Relaxed structures: CdZnSn2O6

In CdZnSn2O6, every Sn atom was replaced by Si or Ge. Each began in the structure of CdZnSn2O6, and the atoms and the lattice relaxed within its symmetry.

CdZnSn2O6 (R3), relaxed in PBE (GPAW):
{"group": "R3", "cell": {"a": 5.458, "c": 14.654}, "sites": [["Cd", "3a", 0, 0, 0.37], ["O", "9b", 0.0241, 0.3956, 0.4199], ["O", "9b", 0.0249, 0.6697, 0.9112], ["Sn", "3a", 0, 0, 0.1537], ["Sn", "3a", 0, 0, 0.8486], ["Zn", "3a", 0, 0, 0.6345]]}

CdZnSi2O6 (R3), relaxed in PBE (GPAW):
{"group": "R3", "cell": {"a": 4.89, "c": 15.454}, "sites": [["Cd", "3a", 0, 0, 0.3649], ["O", "9b", 0.0039, 0.3859, 0.4416], ["O", "9b", 0.0532, 0.7144, 0.9052], ["Si", "3a", 0, 0, 0.1651], ["Si", "3a", 0, 0, 0.8373], ["Zn", "3a", 0, 0, 0.5925]]}

CdZnGe2O6 (R3), held on the lattice of CdZnSn2O6, relaxed in PBE (GPAW):
{"group": "R3", "cell": {"a": 5.458, "c": 14.654}, "sites": [["Cd", "3a", 0, 0, 0.6289], ["Ge", "3a", 0, 0, 0.1603], ["Ge", "3a", 0, 0, 0.8385], ["O", "9b", 0.0133, 0.6443, 0.4236], ["O", "9b", 0.0552, 0.3417, 0.8982], ["Zn", "3a", 0, 0, 0.4066]]}
